Relaxed structures: Ti3Ru2

Films of Ti3Ru2 with (101) faces were cut to different thicknesses. Each has the bulk's composition, and bare surfaces. Indices refer to the conventional cell of the ordered crystal (P4/mmm). On the cubic axes of the simpler crystal in which Ti and Ru aren't told apart, (101) is of the type {510}. The in-plane lattice was held at the bulk's, and all atoms relaxed.

Ti3Ru2 (P4/mmm), relaxed in r2SCAN+rVV10:
{"group": "P4/mmm", "cell": {"a": 3.057, "c": 15.859}, "sites": [["Ru", "2h", 0.5, 0.5, 0.0964], ["Ru", "2h", 0.5, 0.5, 0.29], ["Ti", "1a", 0, 0, 0], ["Ti", "1d", 0.5, 0.5, 0.5], ["Ti", "2g", 0, 0, 0.1932], ["Ti", "2g", 0, 0, 0.3846]]}

The (101) surface of Ti3Ru2 (P4/mmm), 6.0 Å film, relaxed in r2SCAN:
20
Lattice="16.1983 0 0 0 3.0642 0 0 0 18.3968" pbc="T T F"
Ti 9.574 0 6.463
Ru 1.297 1.532 6.821
Ti 12.569 0 7.228
Ti 7.314 1.532 7.255
Ru 4.728 1.532 7.51
Ti 15.776 0 7.69
Ru 10.725 1.532 8.098
Ti 2.647 0 8.253
Ru 13.77 1.532 8.799
Ti 5.711 0 9.147
Ti 8.74 0 9.25
Ru 0.681 1.532 9.598
Ti 11.804 0 10.144
Ru 3.725 1.532 10.298
Ti 14.873 0 10.707
Ru 9.722 1.532 10.887
Ti 7.136 1.532 11.142
Ti 1.882 0 11.169
Ru 13.153 1.532 11.576
Ti 4.876 0 11.934

The (101) surface of Ti3Ru2 (P4/mmm), 6.0 Å film, relaxed in PBEsol:
20
Lattice="16.0438 0 0 0 3.0426 0 0 0 18.3968" pbc="T T F"
Ti 9.497 0 6.477
Ru 1.3 1.521 6.84
Ti 12.46 0 7.227
Ti 7.248 1.521 7.274
Ru 4.687 1.521 7.521
Ti 15.619 0 7.692
Ru 10.608 1.521 8.103
Ti 2.628 0 8.267
Ru 13.638 1.521 8.806
Ti 5.668 0 9.158
Ti 8.645 0 9.238
Ru 0.675 1.521 9.591
Ti 11.685 0 10.13
Ru 3.705 1.521 10.294
Ti 14.737 0 10.705
Ru 9.626 1.521 10.876
Ti 7.065 1.521 11.123
Ti 1.852 0 11.169
Ru 13.013 1.521 11.557
Ti 4.816 0 11.919

The (101) surface of Ti3Ru2 (P4/mmm), 6.0 Å film, relaxed in r2SCAN+rVV10:
20
Lattice="16.1501 0 0 0 3.0566 0 0 0 18.3968" pbc="T T F"
Ti 9.544 0 6.459
Ru 1.301 1.528 6.825
Ti 12.535 0 7.221
Ti 7.287 1.528 7.257
Ru 4.71 1.528 7.512
Ti 15.727 0 7.69
Ru 10.693 1.528 8.098
Ti 2.638 0 8.262
Ru 13.729 1.528 8.799
Ti 5.694 0 9.152
Ti 8.713 0 9.245
Ru 0.678 1.528 9.598
Ti 11.769 0 10.135
Ru 3.715 1.528 10.298
Ti 14.831 0 10.707
Ru 9.697 1.528 10.885
Ti 7.121 1.528 11.14
Ti 1.873 0 11.175
Ru 13.107 1.528 11.572
Ti 4.864 0 11.938

The (101) surface of Ti3Ru2 (P4/mmm), 9.0 Å film, relaxed in r2SCAN:
30
Lattice="16.1983 0 0 0 3.0642 0 0 0 21.3843" pbc="T T F"
Ti 9.612 0 6.573
Ru 1.231 1.532 6.732
Ti 12.61 0 7.24
Ru 4.476 1.532 7.362
Ti 15.747 0 7.629
Ti 7.515 1.532 7.573
Ti 2.517 0 8.235
Ru 10.802 1.532 8.213
Ru 13.811 1.532 8.836
Ti 5.429 0 8.934
Ti 8.937 0 9.442
Ru 0.633 1.532 9.514
Ti 12 0 10.134
Ru 3.679 1.532 10.179
Ti 15.033 0 10.692
Ti 6.934 1.532 10.692
Ru 10.189 1.532 11.205
Ti 1.868 0 11.25
Ti 4.931 0 11.943
Ru 13.235 1.532 11.87
Ti 8.439 0 12.45
Ru 0.057 1.532 12.548
Ti 11.351 0 13.15
Ru 3.066 1.532 13.171
Ti 14.32 0 13.755
Ti 6.353 1.532 13.811
Ru 9.392 1.532 14.022
Ti 1.258 0 14.144
Ru 12.637 1.532 14.652
Ti 4.256 0 14.811

The (101) surface of Ti3Ru2 (P4/mmm), 9.0 Å film, relaxed in PBEsol:
30
Lattice="16.0438 0 0 0 3.0426 0 0 0 21.3843" pbc="T T F"
Ti 9.533 0 6.595
Ru 1.234 1.521 6.758
Ti 12.487 0 7.253
Ru 4.427 1.521 7.385
Ti 15.591 0 7.643
Ti 7.455 1.521 7.588
Ru 10.681 1.521 8.244
Ti 2.503 0 8.256
Ti 5.413 0 8.941
Ru 13.68 1.521 8.852
Ti 8.846 0 9.449
Ru 0.633 1.521 9.515
Ti 11.885 0 10.137
Ru 3.668 1.521 10.18
Ti 14.89 0 10.692
Ti 6.868 1.521 10.692
Ti 1.851 0 11.247
Ru 10.068 1.521 11.205
Ti 4.889 0 11.936
Ru 13.103 1.521 11.869
Ti 8.323 0 12.444
Ru 0.056 1.521 12.533
Ti 11.232 0 13.128
Ru 3.055 1.521 13.141
Ti 14.188 0 13.742
Ti 6.281 1.521 13.796
Ru 9.309 1.521 13.999
Ti 1.249 0 14.131
Ru 12.501 1.521 14.627
Ti 4.202 0 14.789

The (101) surface of Ti3Ru2 (P4/mmm), 9.0 Å film, relaxed in r2SCAN+rVV10:
30
Lattice="16.1501 0 0 0 3.0566 0 0 0 21.3843" pbc="T T F"
Ti 9.583 0 6.571
Ru 1.236 1.528 6.741
Ti 12.575 0 7.239
Ru 4.468 1.528 7.368
Ti 15.7 0 7.634
Ti 7.483 1.528 7.57
Ti 2.512 0 8.246
Ru 10.769 1.528 8.218
Ru 13.771 1.528 8.841
Ti 5.418 0 8.943
Ti 8.906 0 9.438
Ru 0.634 1.528 9.518
Ti 11.964 0 10.13
Ru 3.672 1.528 10.183
Ti 14.988 0 10.692
Ti 6.913 1.528 10.692
Ru 10.155 1.528 11.201
Ti 1.863 0 11.254
Ti 4.92 0 11.946
Ru 13.193 1.528 11.867
Ti 8.409 0 12.441
Ru 0.055 1.528 12.543
Ti 11.315 0 13.139
Ru 3.058 1.528 13.167
Ti 14.277 0 13.751
Ti 6.344 1.528 13.815
Ru 9.359 1.528 14.016
Ti 1.252 0 14.146
Ru 12.59 1.528 14.644
Ti 4.244 0 14.813

The (101) surface of Ti3Ru2 (P4/mmm), 11.9 Å film, relaxed in r2SCAN:
40
Lattice="16.1983 0 0 0 3.0642 0 0 0 24.3718" pbc="T T F"
Ti 9.613 0 6.572
Ru 1.225 1.532 6.704
Ti 12.595 0 7.234
Ru 4.52 1.532 7.332
Ti 15.736 0 7.61
Ti 7.544 1.532 7.588
Ti 2.504 0 8.202
Ru 10.795 1.532 8.23
Ru 13.808 1.532 8.826
Ti 5.418 0 8.908
Ti 8.963 0 9.466
Ru 0.628 1.532 9.486
Ti 12.007 0 10.13
Ru 3.65 1.532 10.124
Ti 15.039 0 10.666
Ti 6.944 1.532 10.724
Ti 1.855 0 11.263
Ru 10.208 1.532 11.263
Ti 4.851 0 11.885
Ru 13.241 1.532 11.887
Ti 8.434 0 12.487
Ru 0.044 1.532 12.484
Ti 11.43 0 13.109
Ru 3.077 1.532 13.108
Ti 6.342 1.532 13.648
Ti 14.445 0 13.706
Ti 1.278 0 14.241
Ru 9.635 1.532 14.248
Ti 4.322 0 14.905
Ru 12.657 1.532 14.886
Ti 7.867 0 15.464
Ru 15.675 1.532 15.546
Ru 2.49 1.532 16.142
Ti 10.781 0 16.17
Ti 13.748 0 16.762
Ti 5.741 1.532 16.784
Ru 8.765 1.532 17.04
Ti 0.69 0 17.138
Ru 12.061 1.532 17.668
Ti 3.672 0 17.8

The (101) surface of Ti3Ru2 (P4/mmm), 11.9 Å film, relaxed in PBEsol:
40
Lattice="16.0438 0 0 0 3.0426 0 0 0 24.3718" pbc="T T F"
Ti 9.535 0 6.599
Ru 1.225 1.521 6.745
Ti 12.464 0 7.253
Ru 4.463 1.521 7.368
Ti 15.58 0 7.633
Ti 7.49 1.521 7.617
Ti 2.496 0 8.235
Ru 10.679 1.521 8.271
Ti 5.408 0 8.926
Ru 13.679 1.521 8.851
Ti 8.875 0 9.48
Ru 0.627 1.521 9.502
Ti 11.893 0 10.14
Ru 3.638 1.521 10.14
Ti 14.894 0 10.673
Ti 6.873 1.521 10.738
Ti 1.844 0 11.268
Ru 10.094 1.521 11.273
Ti 4.82 0 11.888
Ru 13.11 1.521 11.893
Ti 8.338 0 12.484
Ru 0.048 1.521 12.479
Ti 11.315 0 13.103
Ru 3.064 1.521 13.099
Ti 6.285 1.521 13.634
Ti 14.309 0 13.698
Ti 1.266 0 14.232
Ru 9.521 1.521 14.232
Ti 4.283 0 14.892
Ru 12.531 1.521 14.869
Ti 7.75 0 15.446
Ru 15.524 1.521 15.52
Ti 10.663 0 16.136
Ru 2.48 1.521 16.101
Ti 13.623 0 16.739
Ti 5.668 1.521 16.755
Ru 8.695 1.521 17.003
Ti 0.694 0 17.119
Ru 11.934 1.521 17.626
Ti 3.623 0 17.772

The (101) surface of Ti3Ru2 (P4/mmm), 11.9 Å film, relaxed in r2SCAN+rVV10:
40
Lattice="16.1501 0 0 0 3.0566 0 0 0 24.3718" pbc="T T F"
Ti 9.585 0 6.571
Ru 1.23 1.528 6.716
Ti 12.559 0 7.237
Ru 4.515 1.528 7.341
Ti 15.689 0 7.618
Ti 7.514 1.528 7.584
Ti 2.502 0 8.215
Ru 10.762 1.528 8.239
Ru 13.769 1.528 8.835
Ti 5.412 0 8.919
Ti 8.93 0 9.466
Ru 0.629 1.528 9.494
Ti 11.97 0 10.131
Ru 3.643 1.528 10.13
Ti 14.995 0 10.669
Ti 6.921 1.528 10.733
Ti 1.852 0 11.268
Ru 10.175 1.528 11.263
Ti 4.84 0 11.887
Ru 13.201 1.528 11.887
Ti 8.406 0 12.485
Ru 0.045 1.528 12.485
Ti 11.394 0 13.104
Ru 3.071 1.528 13.109
Ti 6.325 1.528 13.639
Ti 14.401 0 13.703
Ti 1.276 0 14.24
Ru 9.603 1.528 14.242
Ti 4.315 0 14.906
Ru 12.617 1.528 14.878
Ti 7.834 0 15.452
Ru 15.627 1.528 15.537
Ru 2.484 1.528 16.133
Ti 10.744 0 16.157
Ti 13.707 0 16.754
Ti 5.732 1.528 16.787
Ru 8.731 1.528 17.031
Ti 0.686 0 17.134
Ru 12.016 1.528 17.655
Ti 3.661 0 17.8
